Trigonal Ti9Mn3CN2 from first principles

This crystal was built from Ti3ZnN (Pm-3m) by replacing 33.3% of the N by C in an ordered pattern, then replacing Zn by Mn.

We optimised the atoms and lattice with plane-wave r2SCAN in our DFT code, keeping the symmetry. For comparison we relaxed it with the hybrid HSE06 (our DFT code).

Computing times, on virtual CPUs of a shared Intel Xeon server
Method | k-points | One run
r2SCAN (our DFT code) | 6×6×5 | 1.7 min on 4 CPUs
r2SCAN (our DFT code, second run) | 6×6×5 | 2.5 min on 2 CPUs
HISS (our DFT code) | 4×4×3 | 6 min on 4 CPUs
HSE06 (our DFT code) | 6×6×5 | 4.1 min on 16 CPUs
One run is the wall time to compute the 15-atom cell from scratch, at fixed geometry with those k-points, plus any analysis of its bands, orbitals and charges, which differs between methods.

A machine-learned potential finds that this structure, once disturbed, distorts and gains at least 55 meV per atom. r2SCAN tends to overstate a metal's moments. The formation energy's elemental references include diamond-cubic C and antiferromagnetic fcc Mn. HSE06 tends to make a metal's bands too wide and its moments too large, so a GGA is often nearer to measurement. The density of states is a broadened average over interpolated bands, and can be 20% or more from the value at the Fermi level itself. Bulk Ti9Mn3CN2 was computed with parallel spins. At its relaxed geometry under PBEsol, the lower of two antiparallel starts ends about 120 meV per magnetic atom higher, and no other order was tried. That test may not hold for r2SCAN, which finds much larger moments.

{"space_group": "P-3m1 (No. 164)", "abc_angstrom": [5.853, 5.853, 7.168], "angles": [90, 90, 120], "sites": [["C", "1b", 0, 0, 0.5], ["N", "2d", 0.3333, 0.6667, 0.1644], ["Ti", "6i", 0.1676, 0.3353, 0.3319], ["Ti", "3e", 0, 0.5, 0], ["Mn", "2d", 0.6667, 0.3333, 0.3328], ["Mn", "1a", 0, 0, 0]]}

At 0 K, the machine-learned potential MACE-MPA-0 finds it unstable, with imaginary vibration in a supercell of 60 atoms (down to 107i cm⁻¹).

Property | Method and value
Formation energy (eV/atom) | r2SCAN gives −0.752, HSE06 gives −0.712
Spin moment per atom (μB) | r2SCAN gives 0.54, HSE06 gives 0.56
Volume per atom (Å³) | r2SCAN gives 14.18, HSE06 gives 14.21
Density of states within 0.4 eV of E_F (states/eV per atom) | r2SCAN gives 0.73, HSE06 gives 0.46

It has no band gap in r2SCAN, and the states at the Fermi level are mainly Ti d and Mn d. It has none in HSE06 either. OptPBE-vdW in the program VASP disagrees on the density of states within 0.4 eV of E_F, giving 0.98 states/eV per atom. PBEsol in our DFT code disagrees on the density of states within 0.4 eV of E_F, giving 0.92 states/eV per atom.